Relaxed structures: Zn2Ga2Te5

In Zn2Ga2Te5, every Te atom was replaced by S or Se. Each began in the structure of Zn2Ga2Te5, and the atoms and the lattice relaxed within its symmetry.

Zn2Ga2Te5 (P-3m1), unstable to distortion according to a learned potential, relaxed in LDA (SIESTA):
{"group": "P-3m1", "cell": {"a": 4.006, "c": 15.411}, "sites": [["Ga", "2c", 0, 0, 0.3241], ["Te", "1a", 0, 0, 0], ["Te", "2d", "1/3", "2/3", 0.2049], ["Te", "2d", "1/3", "2/3", 0.5829], ["Zn", "2d", "1/3", "2/3", 0.8956]]}

Zn2Ga2S5 (P-3m1), unstable to distortion according to a learned potential, relaxed in LDA (SIESTA):
{"group": "P-3m1", "cell": {"a": 3.51, "c": 14.102}, "sites": [["Ga", "2c", 0, 0, 0.3219], ["S", "1a", 0, 0, 0], ["S", "2d", "1/3", "2/3", 0.2022], ["S", "2d", "1/3", "2/3", 0.5963], ["Zn", "2d", "1/3", "2/3", 0.8978]]}

Zn2Ga2Se5 (P-3m1), unstable to distortion according to a learned potential, relaxed in LDA (SIESTA):
{"group": "P-3m1", "cell": {"a": 3.703, "c": 14.631}, "sites": [["Ga", "2c", 0, 0, 0.3236], ["Se", "1a", 0, 0, 0], ["Se", "2d", "1/3", "2/3", 0.2035], ["Se", "2d", "1/3", "2/3", 0.5904], ["Zn", "2d", "1/3", "2/3", 0.8972]]}
